Monoclinic CaTlInBr2Cl2 from first principles

This crystal was built from CaTl2Br4 (C2/m) by replacing 50% of the Tl by In in an ordered pattern, then replacing 50% of the Br by Cl in an ordered pattern.

r2SCAN: meta-GGA DFT (our DFT code), gave the structure
G0W0@HSE06: many-body GW (VASP), at the r2SCAN geometry
PBEsol: plane-wave DFT (our DFT code), relaxed for itself

Computing times, on virtual CPUs of a shared AMD EPYC server
Method | k-points | One run
r2SCAN (our DFT code) | 7×7×7 | 2.4 min on 1 CPU
PBEsol (our DFT code) | 7×7×7 | 90 s on 1 CPU
r2SCAN+rVV10+SOC (our DFT code) | 7×7×7 | 1.8 min on 2 CPUs
HSE06 (our DFT code) | 4×4×4 | 51 s on 2 CPUs
DD-RSH-CAM (our DFT code) | 4×4×4 | 1.9 min on 2 CPUs
G0W0@HSE06 (VASP) | 2×2×2 | not given
evGW0@r2SCAN (VASP) | 2×2×2 | not given
One run is the wall time to compute the 7-atom cell from scratch, at fixed geometry with those k-points, plus any analysis of its bands, orbitals and charges, which differs between methods. One run of DD-RSH-CAM (our DFT code) leaves out the run for its permittivity.

The G0W0@HSE06 gap is rough, as its basis and k-mesh aren't fully converged. Spin-orbit coupling is left out of the properties listed below, though the crystal holds Tl. The formation energy's elemental references include the Br2 molecule.

Property | Method and value
Band gap (eV) | r2SCAN gives 3.24, G0W0@HSE06 gives 4.64, PBEsol gives 2.70
Formation energy (eV/atom) | r2SCAN gives −1.678, PBEsol gives −1.471
Volume per atom (Å³) | r2SCAN gives 33.10, PBEsol gives 31.39
Mean static permittivity | PBEsol gives 15.6

In r2SCAN the gap is indirect; the valence edge is mainly Br p and In s; the conduction edge is mainly In p and Tl p. The self-consistent evGW0@r2SCAN in the program VASP gives a band gap of 4.70 eV. Local-orbital LDA in the program SIESTA disagrees on the volume per atom, giving 27.40 Å³.

At 0 K, r2SCAN finds a vibration that is very soft or unstable, though PBEsol finds no imaginary vibration at the zone centre. Its r2SCAN energy of mixing from CaTlInBr4 and CaTlInCl4 in the Cm structure is +4 meV/atom.

The crystal is monoclinic (Cm). Its primitive cell in extended XYZ format, in Å:
7
Lattice="0 -4.1734 0 -6.8224 2.0867 0.0224 -2.879 2.0867 -8.1288" pbc="T T T"
Ca -0.066 0 -0.098
Br -3.651 -2.087 -5.421
Br -7.802 2.087 -7.637
Cl -6.026 2.087 -2.611
Cl -1.831 -2.087 -0.428
In -6.008 0 -5.607
Tl -3.721 0 -2.517